Relaxed structures: Mn5Al8

In Mn5Al8, one Al atom in 16 (next to 9 Al and 3 Mn) was replaced by Mg, Cr or Pd. All runs used one cell of 26 atoms, in which the atoms and the lattice relaxed.

Mn5Al8 (R3m), spin-polarized, relaxed in r2SCAN (second run):
{"group": "R3m", "cell": {"a": 12.905, "c": 7.877}, "sites": [["Al", "3a", 0, 0, 0.4614], ["Al", "9b", 0.0749, 0.1498, 0.7362], ["Al", "9b", 0.0976, 0.5488, 0.0553], ["Al", "9b", 0.2163, 0.4327, 0.2123], ["Al", "18c", 0.0402, 0.338, 0.8145], ["Mn", "3a", 0, 0, 0.9865], ["Mn", "9b", 0.0979, 0.549, 0.7029], ["Mn", "9b", 0.156, 0.078, 0.2277], ["Mn", "9b", 0.2146, 0.4292, 0.5755]]}

Mg substituting for Al (next to 9 Al and 3 Mn) in Mn5Al8 (R3m), 1 in 16, spin-polarized, relaxed in r2SCAN:
{"group": "R3m", "cell": {"a": 13.001, "c": 7.853}, "sites": [["Al", "9b", 0.0735, 0.1469, 0.7418], ["Al", "9b", 0.0973, 0.5486, 0.0585], ["Al", "9b", 0.2158, 0.4317, 0.2183], ["Al", "18c", 0.036, 0.3334, 0.8048], ["Mg", "3a", 0, 0, 0.4548], ["Mn", "3a", 0, 0, 0.0024], ["Mn", "9b", 0.0963, 0.5482, 0.7034], ["Mn", "9b", 0.1705, 0.0852, 0.2294], ["Mn", "9b", 0.2154, 0.4309, 0.5747]]}

Mg substituting for Al (next to 9 Al and 3 Mn) in Mn5Al8 (R3m), 1 in 16, spin-polarized, relaxed in PBEsol:
{"group": "R3m", "cell": {"a": 12.523, "c": 7.62}, "sites": [["Al", "9b", 0.0949, 0.5475, 0.1366], ["Al", "9b", 0.148, 0.074, 0.2531], ["Al", "9b", 0.2139, 0.4277, 0.2774], ["Al", "18c", 0.0073, 0.3879, 0.5156], ["Mg", "3a", 0, 0, 0.5316], ["Mn", "3a", 0, 0, 0.9989], ["Mn", "9b", 0.0705, 0.1409, 0.7845], ["Mn", "9b", 0.1034, 0.5517, 0.7695], ["Mn", "9b", 0.2205, 0.4409, 0.6161]]}

Mg substituting for Al (next to 9 Al and 3 Mn) in Mn5Al8 (R3m), 1 in 16, spin-polarized, relaxed in HSE06 (doubtful):
{"group": "R3m", "cell": {"a": 13.445, "c": 8.044}, "sites": [["Al", "9b", 0.0972, 0.5486, 0.1014], ["Al", "9b", 0.1428, 0.0714, 0.261], ["Al", "9b", 0.2166, 0.4332, 0.2613], ["Al", "18c", 0.0334, 0.341, 0.8826], ["Mg", "3a", 0, 0, 0.5496], ["Mn", "3a", 0, 0, 0.9891], ["Mn", "9b", 0.0928, 0.1855, 0.7609], ["Mn", "9b", 0.0981, 0.5491, 0.7538], ["Mn", "9b", 0.2152, 0.4304, 0.6287]]}

Cr substituting for Al (next to 9 Al and 3 Mn) in Mn5Al8 (R3m), 1 in 16, spin-polarized, relaxed in r2SCAN (doubtful):
{"group": "R3m", "cell": {"a": 12.84, "c": 7.825}, "sites": [["Al", "9b", 0.0999, 0.5499, 0.1267], ["Al", "9b", 0.1556, 0.0778, 0.2744], ["Al", "9b", 0.2166, 0.4332, 0.2776], ["Al", "18c", 0.0085, 0.3769, 0.5106], ["Cr", "3a", 0, 0, 0.5214], ["Mn", "3a", 0, 0, 0.0192], ["Mn", "9b", 0.0726, 0.1452, 0.7758], ["Mn", "9b", 0.0965, 0.5482, 0.7569], ["Mn", "9b", 0.2165, 0.4329, 0.6324]]}

Cr substituting for Al (next to 9 Al and 3 Mn) in Mn5Al8 (R3m), 1 in 16, spin-polarized, relaxed in PBEsol:
{"group": "R3m", "cell": {"a": 12.385, "c": 7.612}, "sites": [["Al", "9b", 0.072, 0.1441, 0.7354], ["Al", "9b", 0.0943, 0.5472, 0.0592], ["Al", "9b", 0.2161, 0.4321, 0.1981], ["Al", "18c", 0.0535, 0.3399, 0.8188], ["Cr", "3a", 0, 0, 0.4588], ["Mn", "3a", 0, 0, 0.9972], ["Mn", "9b", 0.1074, 0.5537, 0.7144], ["Mn", "9b", 0.1353, 0.0677, 0.2203], ["Mn", "9b", 0.2181, 0.4362, 0.5711]]}

Cr substituting for Al (next to 9 Al and 3 Mn) in Mn5Al8 (R3m), 1 in 16, spin-polarized, relaxed in HSE06 (doubtful):
{"group": "R3m", "cell": {"a": 13.095, "c": 8.257}, "sites": [["Al", "9b", 0.078, 0.1561, 0.7327], ["Al", "9b", 0.1026, 0.5513, 0.0678], ["Al", "9b", 0.2169, 0.4337, 0.2155], ["Al", "18c", 0.0282, 0.3348, 0.8035], ["Cr", "3a", 0, 0, 0.4957], ["Mn", "3a", 0, 0, 0.9805], ["Mn", "9b", 0.093, 0.5465, 0.6908], ["Mn", "9b", 0.1577, 0.0788, 0.232], ["Mn", "9b", 0.2138, 0.4276, 0.5835]]}

Pd substituting for Al (next to 9 Al and 3 Mn) in Mn5Al8 (R3m), 1 in 16, spin-polarized, relaxed in PBEsol:
{"group": "R3m", "cell": {"a": 12.335, "c": 7.772}, "sites": [["Al", "9b", 0.0974, 0.5487, 0.1347], ["Al", "9b", 0.1458, 0.0729, 0.255], ["Al", "9b", 0.2147, 0.4295, 0.2798], ["Al", "18c", 0.0063, 0.3857, 0.5165], ["Mn", "3a", 0, 0, 0.0026], ["Mn", "9b", 0.0686, 0.1372, 0.788], ["Mn", "9b", 0.099, 0.5495, 0.766], ["Mn", "9b", 0.2203, 0.4406, 0.6171], ["Pd", "3a", 0, 0, 0.5123]]}

Pd substituting for Al (next to 9 Al and 3 Mn) in Mn5Al8 (R3m), 1 in 16, spin-polarized, relaxed in r2SCAN (second run):
{"group": "R3m", "cell": {"a": 12.829, "c": 7.964}, "sites": [["Al", "9b", 0.0776, 0.1553, 0.7364], ["Al", "9b", 0.0997, 0.5499, 0.0531], ["Al", "9b", 0.2166, 0.4331, 0.2111], ["Al", "18c", 0.0388, 0.3391, 0.8157], ["Mn", "3a", 0, 0, 0.9769], ["Mn", "9b", 0.0966, 0.5483, 0.7019], ["Mn", "9b", 0.1499, 0.075, 0.2201], ["Mn", "9b", 0.2127, 0.4255, 0.5762], ["Pd", "3a", 0, 0, 0.4969]]}

Pd substituting for Al (next to 9 Al and 3 Mn) in Mn5Al8 (R3m), 1 in 16, spin-polarized, relaxed in HSE06:
{"group": "R3m", "cell": {"a": 13.079, "c": 8.243}, "sites": [["Al", "9b", 0.0787, 0.1575, 0.7345], ["Al", "9b", 0.1017, 0.5509, 0.0623], ["Al", "9b", 0.2163, 0.4327, 0.2223], ["Al", "18c", 0.0273, 0.3339, 0.802], ["Mn", "3a", 0, 0, 0.9732], ["Mn", "9b", 0.0954, 0.5477, 0.6959], ["Mn", "9b", 0.1564, 0.0782, 0.2283], ["Mn", "9b", 0.2125, 0.425, 0.5822], ["Pd", "3a", 0, 0, 0.5032]]}
